Relaxed structures: YSc3In2N6

One point defect at a time was put into YSc3In2N6: N vacancy (site 3 of 3); Sc vacancy (site 2 of 3); Sc vacancy (site 3 of 3). The perfect cell has 36 atoms. Its lattice was held, and the atoms relaxed.

A neutral N vacancy (site 3 of 3) in YSc3In2N6 (C2), 36-atom cell, relaxed in r2SCAN:
35
Lattice="0.9487 -4.9337 5.3012 0.9487 4.9337 5.3012 -7.5579 0 5.2956" pbc="T T T"
In -0.865 -1.608 2.593
N 0.049 -3.352 4.031
N -2.869 -1.557 3.993
N 0.041 -0.046 4.029
N -2.79 1.6 3.985
Y -1.884 -3.272 5.287
Sc 0.951 -1.619 5.323
Sc -1.87 0.006 5.281
Y -4.741 1.63 5.294
Y 0.919 1.628 5.302
N -0.891 -1.555 6.601
N -3.84 -0.095 6.608
N -6.661 1.558 6.638
N -1 1.582 6.614
N -0.99 4.886 6.607
In -0.003 -3.29 7.948
In -5.699 -3.21 7.889
Sc -0.024 -0.054 7.943
In -2.82 1.633 7.931
Sc -2.816 4.917 7.919
In -2.836 -1.638 7.956
Sc -5.604 0.039 8.031
N -4.785 -1.551 9.319
N 0.906 -1.554 9.338
N -1.875 -0.06 9.293
N -4.68 1.593 9.293
N -4.722 4.841 9.336
Sc 1.83 0.091 10.527
Sc -3.66 3.297 10.507
Sc -0.949 -1.629 10.606
Sc -3.759 -0.006 10.629
N -2.785 -1.57 11.899
N -5.703 -0.066 11.912
N -2.851 1.581 11.927
In -4.722 -1.608 13.259

A neutral N vacancy (site 3 of 3) in YSc3In2N6 (C2), 36-atom cell, relaxed in PBEsol:
35
Lattice="0.943 -4.9107 5.2677 0.943 4.9107 5.2677 -7.5227 0 5.264" pbc="T T T"
In -0.854 -1.605 2.577
N 0.042 -3.34 4.013
N -2.859 -1.544 3.975
N 0.049 -0.047 4.007
N -2.781 1.587 3.966
Sc -1.863 0.005 5.248
Y -1.877 -3.255 5.255
Sc 0.945 -1.612 5.291
Y 0.913 1.619 5.267
N -0.885 -1.542 6.552
N -3.83 -0.095 6.561
N -6.627 1.545 6.59
N -0.991 1.573 6.565
N -0.988 4.861 6.56
In -5.674 -3.198 7.846
In -0.004 -3.274 7.898
In -2.824 -1.631 7.907
Sc -0.026 -0.051 7.894
In -2.808 1.626 7.88
Sc -2.804 4.896 7.87
Sc -5.576 0.041 7.982
N -1.863 -0.058 9.241
N -4.664 1.58 9.244
N -4.768 -1.539 9.266
N 0.897 -1.541 9.287
N -4.696 4.821 9.28
Sc -3.645 3.28 10.441
Y -3.776 -3.286 10.529
Sc -0.947 -1.621 10.539
Sc 1.818 0.089 10.464
Sc -3.743 -0.006 10.563
N -2.77 -1.557 11.816
N -5.685 -0.063 11.834
N -2.842 1.572 11.844
In -4.704 -1.602 13.175

A neutral Sc vacancy (site 2 of 3) in YSc3In2N6 (C2), 36-atom cell, spin-polarized, relaxed in r2SCAN:
35
Lattice="0.9487 -4.9337 5.3012 0.9487 4.9337 5.3012 -7.5579 0 5.2956" pbc="T T T"
In -0.943 -1.626 2.65
In -0.943 1.636 2.65
N -2.747 -1.551 3.92
N 0.036 -0.042 4.016
N -2.775 1.596 4.004
Sc 0.935 -4.916 5.29
Y -1.957 -3.245 5.327
Sc -1.873 0.018 5.311
Y -4.722 1.601 5.297
N -0.895 -1.552 6.599
N -0.966 1.598 6.605
N -6.698 -1.551 6.675
N -3.726 0.04 6.71
In -2.867 -1.631 7.932
Sc -5.668 -0.082 7.91
Sc 0.005 -0.027 7.951
In -2.815 1.703 8.017
In -5.629 3.302 7.965
Sc -2.828 4.852 7.986
N -4.72 1.481 9.147
N -4.776 -1.568 9.315
N 0.905 -1.552 9.303
N -1.862 -0.054 9.312
N 0.977 1.598 9.296
Sc -6.605 -1.629 10.607
Sc -0.942 -1.629 10.59
Sc -3.774 0.002 10.599
Y -6.54 1.689 10.569
N -5.721 -3.337 11.892
N -2.771 -1.568 11.882
N -5.685 -0.054 11.885
N -0.026 -0.042 11.886
N -2.827 1.481 12.051
In -4.732 1.703 13.18
N -3.822 0.04 14.488

A neutral Sc vacancy (site 2 of 3) in YSc3In2N6 (C2), 36-atom cell, spin-polarized, relaxed in PBEsol:
35
Lattice="0.943 -4.9107 5.2677 0.943 4.9107 5.2677 -7.5227 0 5.264" pbc="T T T"
In -0.939 -1.619 2.633
In -0.939 1.62 2.633
N -2.735 -1.539 3.898
N 0.046 -0.042 3.997
N -2.77 1.583 3.981
Y -1.944 -3.231 5.289
Sc -1.885 0.013 5.285
Y -4.701 1.589 5.265
N -0.883 -1.541 6.548
N -6.632 1.583 6.55
N -6.666 -1.539 6.632
N -0.957 1.582 6.554
N -3.701 0.057 6.655
In -2.861 -1.62 7.865
Sc -5.622 -0.081 7.859
Sc 0.003 -0.025 7.901
In -5.598 3.29 7.934
Sc -2.837 4.83 7.939
In -2.815 1.683 7.966
N -4.713 1.47 9.121
N 0.964 1.582 9.248
N -4.757 -1.548 9.267
N 0.89 -1.541 9.254
N -1.843 -0.061 9.258
Sc -6.574 -4.898 10.513
Sc -6.576 -1.617 10.538
Sc -0.939 -1.617 10.527
Sc -3.758 0.013 10.533
Y -6.515 1.679 10.509
N -2.759 -1.548 11.799
N -5.673 -0.061 11.807
N -0.039 -0.042 11.805
N -2.803 1.47 11.945
In -4.701 1.683 13.1
N -3.815 0.057 14.411

A neutral Sc vacancy (site 3 of 3) in YSc3In2N6 (C2), 36-atom cell, spin-polarized, relaxed in r2SCAN:
35
Lattice="0.9487 -4.9337 5.3012 0.9487 4.9337 5.3012 -7.5579 0 5.2956" pbc="T T T"
In -0.902 -1.625 2.6
In -0.936 1.622 2.627
N -2.881 -1.55 4.003
N -0.132 -0.073 4.037
N -5.652 -0.043 4.016
N -2.809 1.615 3.996
Y -1.887 -3.267 5.299
Sc -7.534 0.007 5.326
Sc -1.887 0.003 5.299
Sc -4.732 -1.615 5.37
Y -4.744 1.589 5.426
N -0.893 -1.55 6.596
N -3.641 -0.073 6.562
N -0.965 1.615 6.602
N -0.97 4.879 6.599
In -5.666 -3.24 7.947
Sc 0.028 -0.031 7.923
In -2.872 -1.625 7.999
In -2.837 1.622 7.972
Sc -2.853 4.903 7.977
N 0.984 1.615 9.25
N 0.898 -1.558 9.29
N -1.855 -0.055 9.301
N -4.703 -1.652 9.406
N -4.564 1.728 9.382
Sc -6.6 -1.615 10.525
Y -6.588 1.589 10.468
Sc -0.938 -1.634 10.601
Sc -3.798 0.007 10.569
N -5.819 -3.206 11.813
N -5.68 3.281 11.789
N -2.774 -1.558 11.911
N -5.68 -0.043 11.878
N -2.86 1.615 11.952
In -4.717 -1.636 13.248

A neutral Sc vacancy (site 3 of 3) in YSc3In2N6 (C2), 36-atom cell, spin-polarized, relaxed in PBEsol (doubtful):
35
Lattice="0.943 -4.9107 5.2677 0.943 4.9107 5.2677 -7.5227 0 5.264" pbc="T T T"
In -0.883 -1.615 2.574
In -0.936 1.606 2.615
N -2.875 -1.542 3.979
N -0.145 -0.083 4.018
N -5.62 -0.042 4.004
N -2.807 1.6 3.982
Y -1.879 -3.252 5.266
Sc -7.496 -0.005 5.309
Sc -1.879 0.005 5.266
Sc -4.724 -1.605 5.357
Y -4.731 1.583 5.41
N -3.613 -0.083 6.515
N -0.985 4.852 6.55
N -0.883 -1.542 6.554
N -0.951 1.6 6.551
In -5.64 -3.194 7.898
Sc 0.037 -0.028 7.874
In -2.822 1.606 7.918
Sc -2.852 4.883 7.927
In -2.875 -1.615 7.959
N 0.886 -1.542 9.243
N 0.976 1.596 9.2
N -1.83 -0.058 9.251
N -4.533 1.725 9.322
N -4.68 -1.64 9.367
Sc -6.557 -1.605 10.44
Y -6.55 1.583 10.387
Sc -0.936 -1.619 10.534
Sc -3.785 -0.005 10.488
N -5.805 -3.185 11.743
N -5.658 3.271 11.698
N -2.758 -1.542 11.826
N -5.661 -0.042 11.793
N -2.848 1.596 11.868
In -4.697 -1.624 13.166
